Relaxed structures: Sr2BN2F

In Sr2BN2F, one N atom in 16 (6-fold site) was replaced by P, S or As. All runs used one cell of 48 atoms, in which the atoms and the lattice relaxed.

Sr2BN2F (Pnma), relaxed in r2SCAN+D4:
{"group": "Pnma", "cell": {"a": 9.845, "b": 3.896, "c": 10.165}, "sites": [["B", "4c", 0.2286, 0.75, 0.8276], ["F", "4c", 0.0465, 0.25, 0.6004], ["N", "4c", 0.1467, 0.75, 0.9338], ["N", "4c", 0.1825, 0.25, 0.2293], ["Sr", "4c", 0.0258, 0.75, 0.1618], ["Sr", "4c", 0.1768, 0.75, 0.5197]]}

P substituting for N (6-fold site) in Sr2BN2F (Pnma), 1 in 16, relaxed in HSE06:
48
Lattice="0 -7.9053 0 9.9105 0 0.0123 0.0128 3.9526 10.3978" pbc="T T T"
Sr 6.685 -6.917 0.084
Sr 6.731 -2.964 0.286
N 1.544 -6.917 0.664
N 1.489 -2.964 0.659
F 5.393 -4.953 1.043
F 5.393 -0.976 1.043
Sr 9.676 -4.89 1.657
Sr 9.676 -1.039 1.657
B 2.277 -6.917 1.794
B 2.244 -2.964 1.769
N 8.278 -6.917 2.016
N 8.095 -2.964 2.397
N 3.036 -2.964 2.831
N 3.069 0.988 2.858
B 7.517 0.988 3.058
B 7.267 -2.964 3.442
Sr 4.564 -4.876 3.476
Sr 4.564 -1.053 3.476
F 0.411 -4.936 4.166
F 0.411 -0.993 4.166
N 6.483 -2.964 4.541
P 6.442 0.988 4.486
Sr 1.727 -2.964 4.987
Sr 1.743 0.988 4.982
Sr 8.226 -4.865 5.588
Sr 8.226 -1.063 5.588
N 3.422 -4.912 5.888
N 3.422 -1.017 5.888
F 9.507 0.988 6.324
F 9.542 -2.964 6.381
Sr 5.211 -2.964 6.838
B 2.659 -4.922 7.001
B 2.659 -1.007 7.001
Sr 5.13 0.988 7.095
N 6.72 -4.92 7.668
N 6.72 -1.008 7.668
N 1.857 -0.987 8.059
N 1.857 2.964 8.059
B 7.629 -0.954 8.637
B 7.629 2.93 8.637
Sr 0.313 0.988 8.724
Sr 0.326 -2.964 8.795
F 4.485 -2.964 9.313
F 4.515 0.988 9.449
N 8.475 -0.933 9.684
N 8.475 2.909 9.684
Sr 3.22 -1.009 10.168
Sr 3.22 2.985 10.168

P substituting for N (6-fold site) in Sr2BN2F (Pnma), 1 in 16, relaxed in PBEsol:
48
Lattice="0 -7.8318 0 9.8202 0 0.0106 0.0111 3.9159 10.32" pbc="T T T"
Sr 6.626 -6.853 0.094
Sr 6.675 -2.937 0.283
N 1.519 -6.853 0.64
N 1.469 -2.937 0.617
F 5.349 -4.907 1.036
F 5.349 -0.967 1.036
Sr 9.611 -4.848 1.651
B 2.221 -2.937 1.74
Sr 9.611 -1.026 1.651
B 2.26 -6.853 1.774
N 8.217 -6.853 2.004
N 8.043 -2.937 2.379
N 3.011 -2.937 2.815
N 3.062 0.979 2.843
B 7.445 0.979 3.055
Sr 4.541 -4.827 3.443
B 7.2 -2.937 3.423
Sr 4.541 -1.047 3.443
F 0.415 -4.893 4.137
F 0.415 -0.981 4.137
N 6.404 -2.937 4.524
P 6.367 0.979 4.478
Sr 1.728 0.979 4.949
Sr 1.709 -2.937 4.956
Sr 8.15 -4.821 5.536
Sr 8.15 -1.053 5.536
N 3.406 -4.869 5.819
N 3.406 -1.005 5.819
F 9.45 -2.937 6.331
F 9.41 0.979 6.266
Sr 5.144 -2.937 6.789
B 2.636 -4.876 6.937
B 2.636 -0.997 6.937
Sr 5.055 0.979 7.044
N 6.643 -4.878 7.599
N 6.643 -0.995 7.599
N 1.821 -0.979 7.997
N 1.821 2.937 7.997
B 7.557 -0.945 8.578
B 7.557 2.902 8.578
Sr 0.295 -2.937 8.727
Sr 0.284 0.979 8.652
F 4.44 -2.937 9.242
F 4.473 0.979 9.387
N 8.403 -0.926 9.636
N 8.403 2.884 9.636
Sr 3.189 -1 10.092
Sr 3.189 2.958 10.092

P substituting for N (6-fold site) in Sr2BN2F (Pnma), 1 in 16, relaxed in r2SCAN:
48
Lattice="0 -7.9038 0 9.9027 0 0.014 0.0146 3.9519 10.3713" pbc="T T T"
Sr 6.675 -6.916 0.089
Sr 6.725 -2.964 0.282
N 1.477 -2.964 0.639
N 1.527 -6.916 0.656
F 5.398 -4.953 1.037
F 5.398 -0.975 1.037
Sr 9.684 -4.892 1.664
B 2.237 -2.964 1.749
Sr 9.684 -1.036 1.664
B 2.273 -6.916 1.78
N 8.278 -6.916 2.024
N 8.096 -2.964 2.409
N 3.039 -2.964 2.808
N 3.082 0.988 2.835
B 7.511 0.988 3.068
B 7.256 -2.964 3.447
Sr 4.58 -4.87 3.457
Sr 4.58 -1.058 3.457
F 0.417 -4.937 4.16
F 0.417 -0.991 4.16
N 6.462 -2.964 4.543
P 6.433 0.988 4.489
Sr 1.723 -2.964 4.974
Sr 1.74 0.988 4.967
Sr 8.224 -4.864 5.575
Sr 8.224 -1.064 5.575
N 3.432 -4.913 5.857
N 3.432 -1.015 5.857
F 9.495 0.988 6.298
F 9.534 -2.964 6.361
Sr 5.189 -2.964 6.833
B 2.664 -4.921 6.969
B 2.664 -1.006 6.969
Sr 5.1 0.988 7.085
N 6.702 -4.921 7.667
N 6.702 -1.007 7.667
N 1.853 -0.987 8.024
N 1.853 2.963 8.024
B 7.627 -0.954 8.627
B 7.627 2.93 8.627
Sr 0.3 0.988 8.693
Sr 0.31 -2.964 8.767
F 4.475 -2.964 9.298
F 4.509 0.988 9.445
N 8.482 -0.934 9.669
N 8.482 2.91 9.669
Sr 3.223 -1.009 10.149
Sr 3.223 2.985 10.149

S substituting for N (6-fold site) in Sr2BN2F (Pnma), 1 in 16, spin-polarized, relaxed in HSE06:
48
Lattice="0 -7.877 0 9.9295 0 0.0216 0.0228 3.9385 10.3612" pbc="T T T"
Sr 6.678 -6.892 0.112
Sr 6.734 -2.954 0.279
N 1.522 -6.892 0.671
N 1.481 -2.954 0.673
F 5.382 -4.929 1.05
F 5.382 -0.978 1.05
Sr 9.674 -4.891 1.668
Sr 9.674 -1.017 1.668
B 2.273 -6.892 1.789
B 2.244 -2.954 1.778
N 8.193 -6.892 2.029
N 8.104 -2.954 2.386
N 3.052 -2.954 2.83
N 3.082 0.985 2.841
B 7.94 0.985 3.313
B 7.265 -2.954 3.419
Sr 4.561 -4.858 3.467
Sr 4.561 -1.05 3.467
F 0.476 -4.869 4.161
F 0.476 -1.039 4.161
S 6.394 0.985 4.431
N 6.469 -2.954 4.509
Sr 1.751 -2.954 5.008
Sr 1.718 0.985 4.959
Sr 8.254 -4.883 5.52
Sr 8.254 -1.025 5.52
N 3.466 -4.912 5.881
N 3.466 -0.995 5.881
F 9.521 -2.954 6.339
F 9.508 0.985 6.351
Sr 5.249 -2.954 6.821
B 2.682 -4.916 6.978
B 2.682 -0.992 6.978
Sr 5.149 0.985 7.057
N 6.756 -4.922 7.607
N 6.756 -0.986 7.607
N 1.854 -0.987 8.016
N 1.854 2.956 8.016
B 7.649 -0.95 8.592
B 7.649 2.919 8.592
Sr 0.307 -2.954 8.748
Sr 0.308 0.985 8.706
F 4.489 -2.954 9.279
F 4.52 0.985 9.408
N 8.481 -0.937 9.651
N 8.481 2.906 9.651
Sr 3.217 -1.003 10.134
Sr 3.217 2.973 10.134

S substituting for N (6-fold site) in Sr2BN2F (Pnma), 1 in 16, spin-polarized, relaxed in PBEsol:
48
Lattice="0 -7.7985 0 9.8553 0 0.0297 0.0313 3.8993 10.2705" pbc="T T T"
Sr 6.624 -6.824 0.087
Sr 6.684 -2.924 0.272
N 1.487 -6.824 0.661
N 1.453 -2.924 0.65
F 5.356 -4.884 1.038
F 5.356 -0.965 1.038
Sr 9.613 -4.847 1.667
Sr 9.613 -1.001 1.667
B 2.256 -6.824 1.777
B 2.223 -2.924 1.761
N 8.12 -6.824 2.002
N 8.057 -2.924 2.367
N 3.049 -2.924 2.809
N 3.092 0.975 2.819
B 7.863 0.975 3.294
Sr 4.559 -4.807 3.435
B 7.208 -2.924 3.402
Sr 4.559 -1.042 3.435
F 0.483 -4.824 4.121
F 0.483 -1.025 4.121
S 6.35 0.975 4.424
N 6.407 -2.924 4.498
Sr 1.717 0.975 4.92
Sr 1.747 -2.924 4.969
Sr 8.198 -4.831 5.477
Sr 8.198 -1.018 5.477
N 3.461 -4.865 5.807
N 3.461 -0.984 5.807
F 9.459 -2.924 6.293
F 9.436 0.975 6.298
Sr 5.188 -2.924 6.77
B 2.675 -4.867 6.914
B 2.675 -0.982 6.914
Sr 5.091 0.975 7.004
N 6.69 -4.873 7.547
N 6.69 -0.976 7.547
N 1.839 -0.978 7.957
N 1.839 2.928 7.957
B 7.604 -0.936 8.526
B 7.604 2.886 8.526
Sr 0.299 0.975 8.629
Sr 0.296 -2.924 8.673
F 4.445 -2.924 9.202
F 4.485 0.975 9.343
N 8.445 -0.927 9.588
N 8.445 2.877 9.588
Sr 3.199 -0.993 10.065
Sr 3.199 2.942 10.065

S substituting for N (6-fold site) in Sr2BN2F (Pnma), 1 in 16, spin-polarized, relaxed in r2SCAN:
48
Lattice="0 -7.8723 0 9.9309 0 0.0246 0.026 3.9362 10.3271" pbc="T T T"
Sr 6.671 -6.888 0.093
Sr 6.732 -2.952 0.273
N 1.505 -6.888 0.667
N 1.469 -2.952 0.66
F 5.395 -4.929 1.038
F 5.395 -0.975 1.038
Sr 9.687 -4.891 1.674
Sr 9.687 -1.013 1.674
B 2.269 -6.888 1.779
B 2.238 -2.952 1.764
N 8.187 -6.888 2.017
N 8.112 -2.952 2.397
N 3.061 -2.952 2.807
N 3.098 0.984 2.819
B 7.94 0.984 3.305
Sr 4.586 -4.852 3.448
B 7.258 -2.952 3.422
Sr 4.586 -1.052 3.448
F 0.48 -4.869 4.151
F 0.48 -1.036 4.151
S 6.399 0.984 4.431
N 6.453 -2.952 4.508
Sr 1.719 0.984 4.947
Sr 1.752 -2.952 4.996
Sr 8.257 -4.876 5.506
Sr 8.257 -1.028 5.506
N 3.482 -4.911 5.849
N 3.482 -0.993 5.849
F 9.524 -2.952 6.318
F 9.502 0.984 6.324
Sr 5.228 -2.952 6.811
B 2.693 -4.913 6.946
B 2.693 -0.991 6.946
Sr 5.131 0.984 7.041
N 6.744 -4.916 7.606
N 6.744 -0.988 7.606
N 1.853 -0.987 7.978
N 1.853 2.955 7.978
B 7.66 -0.947 8.575
B 7.66 2.915 8.575
Sr 0.296 -2.952 8.717
Sr 0.3 0.984 8.672
F 4.476 -2.952 9.255
F 4.516 0.984 9.398
N 8.505 -0.934 9.626
N 8.505 2.902 9.626
Sr 3.222 -1.002 10.113
Sr 3.222 2.97 10.113

S substituting for N (6-fold site) in Sr2BN2F (Pnma), 1 in 16, spin-polarized, relaxed in r2SCAN+D4:
48
Lattice="0 -7.8482 0 9.9077 0 0.0277 0.0293 3.9241 10.2976" pbc="T T T"
Sr 6.654 -6.867 0.085
Sr 6.718 -2.943 0.272
N 1.496 -6.867 0.667
N 1.461 -2.943 0.658
F 5.384 -4.915 1.035
F 5.384 -0.971 1.035
Sr 9.667 -4.877 1.674
Sr 9.667 -1.009 1.674
B 2.262 -6.867 1.776
B 2.231 -2.943 1.76
N 8.162 -6.867 2.008
N 8.096 -2.943 2.393
N 3.058 -2.943 2.799
N 3.098 0.981 2.81
B 7.923 0.981 3.299
Sr 4.582 -4.836 3.438
B 7.241 -2.943 3.415
Sr 4.582 -1.05 3.438
F 0.482 -4.853 4.137
F 0.482 -1.033 4.137
S 6.386 0.981 4.426
N 6.436 -2.943 4.501
Sr 1.719 0.981 4.934
Sr 1.752 -2.943 4.985
Sr 8.24 -4.86 5.493
Sr 8.24 -1.026 5.493
N 3.48 -4.898 5.83
N 3.48 -0.988 5.83
F 9.505 -2.943 6.304
F 9.481 0.981 6.309
Sr 5.212 -2.943 6.793
B 2.692 -4.899 6.926
B 2.692 -0.987 6.926
Sr 5.116 0.981 7.025
N 6.726 -4.901 7.589
N 6.726 -0.985 7.589
N 1.851 -0.985 7.956
N 1.851 2.947 7.956
B 7.647 -0.943 8.552
Sr 0.3 0.981 8.647
B 7.647 2.905 8.552
Sr 0.295 -2.943 8.693
F 4.463 -2.943 9.229
F 4.507 0.981 9.377
N 8.492 -0.931 9.601
N 8.492 2.893 9.601
Sr 3.216 -0.999 10.09
Sr 3.216 2.961 10.09

As substituting for N (6-fold site) in Sr2BN2F (Pnma), 1 in 16, relaxed in HSE06:
48
Lattice="0 -7.9275 0 9.92 0 0.0188 0.0196 3.9638 10.4275" pbc="T T T"
Sr 6.685 -6.937 0.067
Sr 6.739 -2.973 0.301
N 1.564 -6.937 0.659
N 1.493 -2.973 0.653
F 5.392 -4.968 1.045
F 5.392 -0.977 1.045
Sr 9.691 -4.892 1.666
Sr 9.691 -1.054 1.666
B 2.284 -6.937 1.797
B 2.243 -2.973 1.767
N 8.323 -6.937 1.958
N 8.102 -2.973 2.409
N 3.02 -2.973 2.841
N 3.058 0.991 2.875
B 7.579 0.991 3.007
Sr 4.542 -4.881 3.477
B 7.288 -2.973 3.466
Sr 4.542 -1.064 3.477
F 0.407 -4.947 4.187
F 0.407 -0.998 4.187
As 6.446 0.991 4.505
N 6.513 -2.973 4.571
Sr 1.726 -2.973 5.006
Sr 1.741 0.991 5
Sr 8.252 -4.865 5.643
Sr 8.252 -1.08 5.643
N 3.418 -4.92 5.902
N 3.418 -1.026 5.902
F 9.569 -2.973 6.429
F 9.526 0.991 6.362
Sr 5.219 -2.973 6.853
B 2.661 -4.933 7.019
B 2.661 -1.013 7.019
Sr 5.128 0.991 7.145
N 6.721 -4.93 7.712
N 6.721 -1.015 7.712
N 1.867 -0.99 8.084
N 1.867 2.972 8.084
B 7.637 -0.951 8.676
B 7.637 2.933 8.676
Sr 0.338 -2.973 8.836
Sr 0.322 0.991 8.75
F 4.491 -2.973 9.335
F 4.525 0.991 9.49
N 8.494 -0.924 9.714
N 8.494 2.905 9.714
Sr 3.232 -1.015 10.191
Sr 3.232 2.997 10.191

As substituting for N (6-fold site) in Sr2BN2F (Pnma), 1 in 16, relaxed in PBEsol:
48
Lattice="0 -7.8511 0 9.8315 0 0.0166 0.0173 3.9256 10.3452" pbc="T T T"
Sr 6.628 -6.87 0.077
Sr 6.684 -2.944 0.297
N 1.542 -6.87 0.635
N 1.475 -2.944 0.61
F 5.349 -4.921 1.038
F 5.349 -0.968 1.038
Sr 9.629 -4.849 1.66
B 2.218 -2.944 1.738
Sr 9.629 -1.04 1.66
B 2.267 -6.87 1.779
N 8.265 -6.87 1.943
N 8.052 -2.944 2.39
N 2.992 -2.944 2.825
N 3.052 0.981 2.861
B 7.511 0.981 3.001
Sr 4.52 -4.829 3.442
B 7.219 -2.944 3.443
Sr 4.52 -1.06 3.442
F 0.41 -4.902 4.156
F 0.41 -0.986 4.156
As 6.371 0.981 4.493
N 6.432 -2.944 4.55
Sr 1.708 -2.944 4.975
Sr 1.727 0.981 4.967
Sr 8.176 -4.819 5.587
Sr 8.176 -1.07 5.587
N 3.404 -4.876 5.831
N 3.404 -1.013 5.831
F 9.428 0.981 6.3
F 9.478 -2.944 6.377
Sr 5.152 -2.944 6.801
B 2.639 -4.886 6.953
B 2.639 -1.003 6.953
Sr 5.055 0.981 7.09
N 6.645 -4.887 7.639
N 6.645 -1.002 7.639
N 1.83 -0.982 8.018
N 1.83 2.945 8.018
B 7.567 -0.94 8.61
B 7.567 2.903 8.61
Sr 0.293 0.981 8.675
Sr 0.306 -2.944 8.766
F 4.445 -2.944 9.258
F 4.484 0.981 9.425
N 8.423 -0.917 9.66
N 8.423 2.88 9.66
Sr 3.2 -1.005 10.109
Sr 3.2 2.968 10.109

As substituting for N (6-fold site) in Sr2BN2F (Pnma), 1 in 16, relaxed in r2SCAN:
48
Lattice="0 -7.9244 0 9.9103 0 0.0181 0.0188 3.9622 10.3988" pbc="T T T"
Sr 6.675 -6.934 0.075
Sr 6.733 -2.972 0.296
N 1.549 -6.934 0.649
N 1.485 -2.972 0.63
F 5.394 -4.966 1.04
F 5.394 -0.977 1.04
Sr 9.7 -4.893 1.672
B 2.234 -2.972 1.746
Sr 9.7 -1.05 1.672
B 2.278 -6.934 1.783
N 8.324 -6.934 1.965
N 8.105 -2.972 2.42
N 3.018 -2.972 2.82
N 3.069 0.991 2.853
B 7.574 0.991 3.015
Sr 4.557 -4.873 3.459
B 7.272 -2.972 3.466
Sr 4.557 -1.07 3.459
F 0.412 -4.948 4.18
F 0.412 -0.996 4.18
As 6.435 0.991 4.503
N 6.485 -2.972 4.565
Sr 1.72 -2.972 4.995
Sr 1.737 0.991 4.985
Sr 8.244 -4.864 5.624
Sr 8.244 -1.079 5.624
N 3.427 -4.921 5.872
N 3.427 -1.023 5.872
F 9.508 0.991 6.331
F 9.556 -2.972 6.405
Sr 5.194 -2.972 6.845
B 2.664 -4.932 6.986
B 2.664 -1.012 6.986
Sr 5.098 0.991 7.129
N 6.702 -4.929 7.704
N 6.702 -1.014 7.704
N 1.858 -0.99 8.046
N 1.858 2.971 8.046
B 7.633 -0.951 8.659
Sr 0.306 0.991 8.717
B 7.633 2.932 8.659
Sr 0.317 -2.972 8.807
F 4.479 -2.972 9.315
F 4.518 0.991 9.482
N 8.494 -0.925 9.696
N 8.494 2.907 9.696
Sr 3.23 -1.014 10.166
Sr 3.23 2.995 10.166

As substituting for N (6-fold site) in Sr2BN2F (Pnma), 1 in 16, relaxed in r2SCAN+D4:
48
Lattice="0 -7.9002 0 9.8858 0 0.0214 0.0223 3.9501 10.3699" pbc="T T T"
Sr 6.658 -6.913 0.071
Sr 6.718 -2.963 0.294
N 1.539 -6.913 0.65
N 1.476 -2.963 0.627
F 5.386 -4.953 1.038
F 5.386 -0.972 1.038
Sr 9.678 -4.88 1.671
B 2.228 -2.963 1.741
Sr 9.678 -1.046 1.671
B 2.273 -6.913 1.78
N 8.3 -6.913 1.96
N 8.085 -2.963 2.415
N 3.017 -2.963 2.808
N 3.071 0.988 2.843
B 7.552 0.988 3.012
Sr 4.555 -4.856 3.448
Sr 4.555 -1.069 3.448
B 7.253 -2.963 3.46
F 0.412 -4.933 4.165
F 0.412 -0.992 4.165
As 6.419 0.988 4.501
N 6.467 -2.963 4.56
Sr 1.72 -2.963 4.977
Sr 1.736 0.988 4.969
Sr 8.226 -4.848 5.614
Sr 8.226 -1.077 5.614
N 3.423 -4.906 5.85
N 3.423 -1.019 5.85
F 9.487 0.988 6.316
F 9.539 -2.963 6.392
Sr 5.175 -2.963 6.831
B 2.662 -4.916 6.966
B 2.662 -1.009 6.966
Sr 5.076 0.988 7.114
N 6.681 -4.915 7.689
N 6.681 -1.01 7.689
N 1.858 -0.987 8.026
N 1.858 2.962 8.026
B 7.617 -0.947 8.637
B 7.617 2.922 8.637
Sr 0.307 0.988 8.692
Sr 0.317 -2.963 8.783
F 4.466 -2.963 9.292
F 4.508 0.988 9.465
N 8.482 -0.923 9.67
N 8.482 2.898 9.67
Sr 3.225 -1.011 10.145
Sr 3.225 2.986 10.145
